Crystal record: Hg2ZnTe3 (I4/mmm)

The starting structure is that of HgTe (Fm-3m), with 1/3 of the Hg replaced by Zn in one ordered arrangement.

Method
Our DFT code relaxed the cell in r2SCAN, with our DFT code's soft PAW datasets, plane waves to 500 eV, Gaussian smearing of 0.1 eV. A copy was also relaxed with the hybrid HSE06 (our DFT code) and PBEsol (our DFT code).

Computing times, on virtual CPUs of a shared AMD EPYC server
Method | k-points | One run
r2SCAN (our DFT code) | 9×9×9 | 55 s on 1 CPU
r2SCAN (VASP) | 9×9×9 | not given
PBEsol (our DFT code) | 9×9×9 | 45 s on 1 CPU
OFR2 (VASP) | 9×9×9 | not given
r2SCAN+D3(BJ) (our DFT code) | 9×9×9 | 32 s on 1 CPU
HSE06 (our DFT code) | 7×7×7 | 34 s on 8 CPUs
HSEsol (our DFT code) | 7×7×7 | 34 s on 8 CPUs
One run is the wall time to compute the 6-atom cell from scratch, at fixed geometry with those k-points, plus any analysis of its bands, orbitals and charges, which differs between methods.

A machine-learned potential finds that this structure, once disturbed, distorts and gains at least 111 meV per atom. HSE06 tends to make a metal's bands too wide and its moments too large, so a GGA is often nearer to measurement. The density of states is a broadened average over interpolated bands, and can be 20% or more from the value at the Fermi level itself.

Structure
The crystal is tetragonal (I4/mmm). Its primitive cell in extended XYZ format, in Å:
6
Lattice="0 -4.2176 0 -4.2176 0 0 2.1088 -2.1088 -9.0437" pbc="T T T"
Zn 0 0 0
Te 0 -4.218 -2.88
Te -2.109 -2.109 -6.164
Te -2.109 -2.109 0
Hg -2.109 -2.109 -3.002
Hg 0 -4.218 -6.042

Properties
Property | Method and value
Formation energy (eV/atom) | r2SCAN gives −0.095, HSE06 gives −0.117, PBEsol gives −0.083
Volume per atom (Å³) | r2SCAN gives 26.81, HSE06 gives 26.69, PBEsol gives 25.71
Bulk modulus (GPa) | PBEsol gives 60
Density of states at E_F (states/eV per atom) | r2SCAN gives 0.47, HSE06 gives 0.37, PBEsol gives 0.48
Shear modulus (GPa) | PBEsol gives 23
Debye temperature from elasticity (K) | PBEsol gives 180

It has no band gap in r2SCAN, and the states at the Fermi level are mainly Te p. It has none in HSE06 or HSEsol either.

Stability
At 0 K, PBEsol finds it unstable, with imaginary vibration at the zone centre (down to 34i cm⁻¹).